Relaxed structures: ZrTiC2

In ZrTiC2, every Zr atom was replaced by Nb or Ta. Each began in the structure of ZrTiC2, and the atoms and the lattice relaxed within its symmetry.

ZrTiC2 (P4/mmm), relaxed in r2SCAN (our DFT code):
{"group": "P4/mmm", "cell": {"a": 3.217, "c": 4.529}, "sites": [["C", "1a", 0, 0, 0], ["C", "1d", 0.5, 0.5, 0.5], ["Ti", "1c", 0.5, 0.5, 0], ["Zr", "1b", 0, 0, 0.5]]}

ZrTiC2 (P4/mmm), relaxed in LDA (GPAW):
{"group": "P4/mmm", "cell": {"a": 3.163, "c": 4.455}, "sites": [["C", "1a", 0, 0, 0], ["C", "1d", 0.5, 0.5, 0.5], ["Ti", "1c", 0.5, 0.5, 0], ["Zr", "1b", 0, 0, 0.5]]}

ZrTiC2 (P4/mmm), relaxed in r2SCAN-L (VASP):
{"group": "P4/mmm", "cell": {"a": 3.218, "c": 4.531}, "sites": [["C", "1a", 0, 0, 0], ["C", "1d", 0.5, 0.5, 0.5], ["Ti", "1c", 0.5, 0.5, 0], ["Zr", "1b", 0, 0, 0.5]]}

ZrTiC2 (P4/mmm), relaxed in r2SCAN+D3(BJ)-ATM (our DFT code):
{"group": "P4/mmm", "cell": {"a": 3.209, "c": 4.518}, "sites": [["C", "1a", 0, 0, 0], ["C", "1d", 0.5, 0.5, 0.5], ["Ti", "1c", 0.5, 0.5, 0], ["Zr", "1b", 0, 0, 0.5]]}

ZrTiC2 (P4/mmm), relaxed in HSE06 (our DFT code):
{"group": "P4/mmm", "cell": {"a": 3.201, "c": 4.504}, "sites": [["C", "1a", 0, 0, 0], ["C", "1d", 0.5, 0.5, 0.5], ["Ti", "1c", 0.5, 0.5, 0], ["Zr", "1b", 0, 0, 0.5]]}

ZrTiC2 (P4/mmm), relaxed in WC (SIESTA):
{"group": "P4/mmm", "cell": {"a": 3.201, "c": 4.507}, "sites": [["C", "1a", 0, 0, 0], ["C", "1d", 0.5, 0.5, 0.5], ["Ti", "1c", 0.5, 0.5, 0], ["Zr", "1b", 0, 0, 0.5]]}

NbTiC2 (P4/mmm), relaxed in r2SCAN-L (VASP):
{"group": "P4/mmm", "cell": {"a": 3.124, "c": 4.41}, "sites": [["C", "1a", 0, 0, 0], ["C", "1d", 0.5, 0.5, 0.5], ["Nb", "1b", 0, 0, 0.5], ["Ti", "1c", 0.5, 0.5, 0]]}

NbTiC2 (P4/mmm), relaxed in r2SCAN+D3(BJ)-ATM (our DFT code):
{"group": "P4/mmm", "cell": {"a": 3.115, "c": 4.394}, "sites": [["C", "1a", 0, 0, 0], ["C", "1d", 0.5, 0.5, 0.5], ["Nb", "1b", 0, 0, 0.5], ["Ti", "1c", 0.5, 0.5, 0]]}

NbTiC2 (P4/mmm), relaxed in HSE06 (our DFT code):
{"group": "P4/mmm", "cell": {"a": 3.107, "c": 4.366}, "sites": [["C", "1a", 0, 0, 0], ["C", "1d", 0.5, 0.5, 0.5], ["Nb", "1b", 0, 0, 0.5], ["Ti", "1c", 0.5, 0.5, 0]]}

NbTiC2 (P4/mmm), relaxed in WC (SIESTA):
{"group": "P4/mmm", "cell": {"a": 3.112, "c": 4.389}, "sites": [["C", "1a", 0, 0, 0], ["C", "1d", 0.5, 0.5, 0.5], ["Nb", "1b", 0, 0, 0.5], ["Ti", "1c", 0.5, 0.5, 0]]}

TaTiC2 (P4/mmm), relaxed in r2SCAN-L (VASP):
{"group": "P4/mmm", "cell": {"a": 3.12, "c": 4.404}, "sites": [["C", "1a", 0, 0, 0], ["C", "1d", 0.5, 0.5, 0.5], ["Ta", "1b", 0, 0, 0.5], ["Ti", "1c", 0.5, 0.5, 0]]}

TaTiC2 (P4/mmm), relaxed in r2SCAN+D3(BJ)-ATM (our DFT code):
{"group": "P4/mmm", "cell": {"a": 3.108, "c": 4.385}, "sites": [["C", "1a", 0, 0, 0], ["C", "1d", 0.5, 0.5, 0.5], ["Ta", "1b", 0, 0, 0.5], ["Ti", "1c", 0.5, 0.5, 0]]}

TaTiC2 (P4/mmm), relaxed in HSE06 (our DFT code):
{"group": "P4/mmm", "cell": {"a": 3.107, "c": 4.363}, "sites": [["C", "1a", 0, 0, 0], ["C", "1d", 0.5, 0.5, 0.5], ["Ta", "1b", 0, 0, 0.5], ["Ti", "1c", 0.5, 0.5, 0]]}

NbTiC2 (P4/mmm), held on the lattice of ZrTiC2, relaxed in r2SCAN (our DFT code):
{"group": "P4/mmm", "cell": {"a": 3.217, "c": 4.529}, "sites": [["C", "1a", 0, 0, 0], ["C", "1d", 0.5, 0.5, 0.5], ["Nb", "1b", 0, 0, 0.5], ["Ti", "1c", 0.5, 0.5, 0]]}

NbTiC2 (P4/mmm), held on the lattice of ZrTiC2, relaxed in PBEsol (our DFT code):
{"group": "P4/mmm", "cell": {"a": 3.189, "c": 4.49}, "sites": [["C", "1a", 0, 0, 0], ["C", "1d", 0.5, 0.5, 0.5], ["Nb", "1b", 0, 0, 0.5], ["Ti", "1c", 0.5, 0.5, 0]]}

NbTiC2 (P4/mmm), held on the lattice of ZrTiC2, relaxed in LDA (GPAW):
{"group": "P4/mmm", "cell": {"a": 3.163, "c": 4.455}, "sites": [["C", "1a", 0, 0, 0], ["C", "1d", 0.5, 0.5, 0.5], ["Nb", "1b", 0, 0, 0.5], ["Ti", "1c", 0.5, 0.5, 0]]}

NbTiC2 (P4/mmm), held on the lattice of ZrTiC2, relaxed in r2SCAN-L (VASP):
{"group": "P4/mmm", "cell": {"a": 3.218, "c": 4.531}, "sites": [["C", "1a", 0, 0, 0], ["C", "1d", 0.5, 0.5, 0.5], ["Nb", "1b", 0, 0, 0.5], ["Ti", "1c", 0.5, 0.5, 0]]}

NbTiC2 (P4/mmm), held on the lattice of ZrTiC2, relaxed in r2SCAN+D3(BJ)-ATM (our DFT code):
{"group": "P4/mmm", "cell": {"a": 3.209, "c": 4.518}, "sites": [["C", "1a", 0, 0, 0], ["C", "1d", 0.5, 0.5, 0.5], ["Nb", "1b", 0, 0, 0.5], ["Ti", "1c", 0.5, 0.5, 0]]}

NbTiC2 (P4/mmm), held on the lattice of ZrTiC2, relaxed in HSE06 (our DFT code):
{"group": "P4/mmm", "cell": {"a": 3.201, "c": 4.504}, "sites": [["C", "1a", 0, 0, 0], ["C", "1d", 0.5, 0.5, 0.5], ["Nb", "1b", 0, 0, 0.5], ["Ti", "1c", 0.5, 0.5, 0]]}

NbTiC2 (P4/mmm), held on the lattice of ZrTiC2, relaxed in WC (SIESTA):
{"group": "P4/mmm", "cell": {"a": 3.201, "c": 4.507}, "sites": [["C", "1a", 0, 0, 0], ["C", "1d", 0.5, 0.5, 0.5], ["Nb", "1b", 0, 0, 0.5], ["Ti", "1c", 0.5, 0.5, 0]]}
